Relaxed structures: BaSrTl2I6

In BaSrTl2I6, a fraction x of the Tl atoms was replaced by In. Every composition used one cell of 10 atoms with 2 of these sites, and the atoms and the lattice relaxed.

BaSrTl2I6 (R3), relaxed in LDA (GPAW):
{"group": "R3", "cell": {"a": 8.496, "c": 21.512}, "sites": [["Ba", "3a", 0, 0, 0.7955], ["I", "9b", 0.016, 0.376, 0.5643], ["I", "9b", 0.0459, 0.6713, 0.0664], ["Sr", "3a", 0, 0, 0.3023], ["Tl", "3a", 0, 0, 0.5067], ["Tl", "3a", 0, 0, 0.999]]}

BaSrTlInI6 (R3), relaxed in PBEsol (VASP):
{"group": "R3", "cell": {"a": 8.599, "c": 22.131}, "sites": [["Ba", "3a", 0, 0, 0.2018], ["I", "9b", 0.0441, 0.6712, 0.2688], ["I", "9b", 0.0451, 0.352, 0.7674], ["In", "3a", 0, 0, 0.0009], ["Sr", "3a", 0, 0, 0.6973], ["Tl", "3a", 0, 0, 0.4958]]}

BaSrTlInI6 (R3), relaxed in LDA (GPAW):
{"group": "R3", "cell": {"a": 8.49, "c": 21.42}, "sites": [["Ba", "3a", 0, 0, 0.2053], ["I", "9b", 0.0068, 0.7128, 0.6005], ["I", "9b", 0.0431, 0.3515, 0.7683], ["In", "3a", 0, 0, 0.0015], ["Sr", "3a", 0, 0, 0.6979], ["Tl", "3a", 0, 0, 0.4935]]}

BaSrIn2I6 (R3), relaxed in PBEsol (VASP):
{"group": "R3", "cell": {"a": 8.596, "c": 22.012}, "sites": [["Ba", "3a", 0, 0, 0.7978], ["I", "9b", 0.0022, 0.7114, 0.3989], ["I", "9b", 0.0192, 0.3769, 0.5658], ["In", "3a", 0, 0, 0.503], ["In", "3a", 0, 0, 0.9989], ["Sr", "3a", 0, 0, 0.302]]}

BaSrIn2I6 (R3), relaxed in LDA (GPAW):
{"group": "R3", "cell": {"a": 8.513, "c": 21.159}, "sites": [["Ba", "3a", 0, 0, 0.793], ["I", "9b", 0.0196, 0.377, 0.5647], ["I", "9b", 0.05, 0.6757, 0.0674], ["In", "3a", 0, 0, 0.5065], ["In", "3a", 0, 0, 0.9989], ["Sr", "3a", 0, 0, 0.3008]]}
